Computed properties of La3YO8 (Cm)

This crystal was built from YO2 (C2/m) by replacing 75% of the Y by Lu in an ordered pattern, then replacing Lu by La.

The geometry is from HSE06 (our DFT code, 420 eV cutoff) under symmetry constraints. Values from r2SCAN (our DFT code) and the machine-learned potential MACE-MPA-0 follow a separate relaxation.

Computing times, on virtual CPUs of a shared AMD EPYC server
Method | k-points | One run
HSE06 (our DFT code) | 5×3×5 | 97 s on 2 CPUs
r2SCAN (our DFT code) | 7×4×7 | 2.5 min on 1 CPU
TM (VASP) | 7×4×7 | not given
r2SCAN+D3(BJ) (our DFT code) | 7×4×7 | 90 s on 1 CPU
SOGGA11-X (VASP) | 4×2×4 | not given
MACE-MPA-0 | n/a | under 1 s on 1 CPU
One run is the wall time to compute the 12-atom cell from scratch, at fixed geometry with those k-points, plus any analysis of its bands, orbitals and charges, which differs between methods. Semilocal runs correct the energies, forces and stresses of HSE06 (our DFT code) for a coarse k-mesh, and a single run's time leaves them out.

The HSE06 k-mesh is coarse, which can put its gap about 0.05 eV off.

data_La3YO8
_symmetry_space_group_name_H-M 'Cm'
_symmetry_Int_Tables_number 8
_cell_length_a 13.918
_cell_length_b 4.033
_cell_length_c 6.731
_cell_angle_alpha 90
_cell_angle_beta 110.45
_cell_angle_gamma 90
loop_
_atom_site_label
_atom_site_fract_x
_atom_site_fract_y
_atom_site_fract_z
O1 0.5715 0 0.7082
O2 0.0745 0 0.2393
O3 0.933 0 0.7823
O4 0.4351 0 0.2798
O5 0.7128 0 0.1391
O6 0.2118 0 0.6355
O7 0.7772 0 0.3619
O8 0.2857 0 0.8526
La1 0.8868 0 0.088
La2 0.3826 0 0.5833
Y1 0.6119 0 0.4153
La3 0.1172 0 0.9147

At 0 K, HSE06 finds no imaginary vibration at the zone centre.

Property | Method and value
Band gap (eV) | HSE06 gives 5.30, r2SCAN gives 3.99
Formation energy (eV/atom) | HSE06 gives −2.997, r2SCAN gives −3.148, MACE-MPA-0 gives −3.109
Volume per atom (Å³) | HSE06 gives 14.75, r2SCAN gives 14.84, MACE-MPA-0 gives 15.01
Bulk modulus (GPa) | MACE-MPA-0 gives 132

In HSE06 the gap is indirect. SOGGA11-X typically makes a semiconductor's gap 1.6 eV too wide. The hybrid SOGGA11-X in the program VASP disagrees on the band gap, giving 7.59 eV.